Crystal record: TiAgCoCu (Pmmm)

This crystal was derived from TiRhCoCu (Pmmm) by replacing Rh by Ag.

How was it computed?
The geometry is from PBEsol (VASP, 500 eV cutoff) under symmetry constraints. Values from the machine-learned potential MACE-MPA-0 follow a separate relaxation.

Computing times, on virtual CPUs of a shared Intel Xeon server
Method | k-points | One run
PBEsol (VASP) | 10×10×10 | not given
MS2 (GPAW) | 10×10×10 | 3.2 min on 8 CPUs
mBEEF (VASP) | 10×10×10 | not given
MACE-MPA-0 | n/a | under 1 s on 1 CPU
PBEsol+DMFT (w2dynamics) | 14×12×12 | not given
One run is the wall time to compute the 4-atom cell from scratch, at fixed geometry with those k-points, plus any analysis of its bands, orbitals and charges, which differs between methods. DMFT's k-points and times are for primitive cells, which can have fewer atoms, and one run covers its bands and all the iterations of its loop.

The cell's proportions changed by 34% as it relaxed. A machine-learned potential finds that this structure, once disturbed, distorts and gains at least 16 meV per atom. The properties listed below are for a state with no moment on Co. The Fermi velocity is from interpolated bands, which at times puts it 10 to 20% too low. The density of states is a broadened average over interpolated bands, and can be 20% or more from the value at the Fermi level itself.

Where are the atoms?
data_TiAgCoCu
_symmetry_space_group_name_H-M 'Pmmm'
_symmetry_Int_Tables_number 47
_cell_length_a 3.223
_cell_length_b 3.818
_cell_length_c 4.307
_cell_angle_alpha 90
_cell_angle_beta 90
_cell_angle_gamma 90
loop_
_atom_site_label
_atom_site_fract_x
_atom_site_fract_y
_atom_site_fract_z
Ti1 0 0 0
Co1 0.5 0.5 0
Cu1 0.5 0 0.5
Ag1 0 0.5 0.5

What is known of its stability?
At 0 K, MACE-MPA-0 finds it unstable, with imaginary vibration in a supercell of 64 atoms (down to 62i cm⁻¹). In PBEsol it is unstable against its elements.

What does the calculation predict?
Property | PBEsol | MACE-MPA-0
Formation energy (eV/atom) | 0.037 | 0.053
Volume per atom (Å³) | 13.25 | 14.01
Bulk modulus (GPa) | n/a | 130
Density of states at E_F (states/eV per atom) | 0.97 | n/a
Mean Fermi velocity (10⁵ m/s) | 2.5 | n/a

It has no band gap in PBEsol, and the states at the Fermi level are mainly Ti d and Co d. Dynamical mean-field theory (PBEsol+DMFT in w2dynamics; U = 7.3 eV and J = 0.88 eV on Co d; U = 3.7 eV and J = 0.57 eV on Ti d) describes the paramagnet at 600 K. Such results depend on U and J. The paramagnet is a Fermi liquid. It has a mass enhancement of 1.3 and no large unscreened d moment.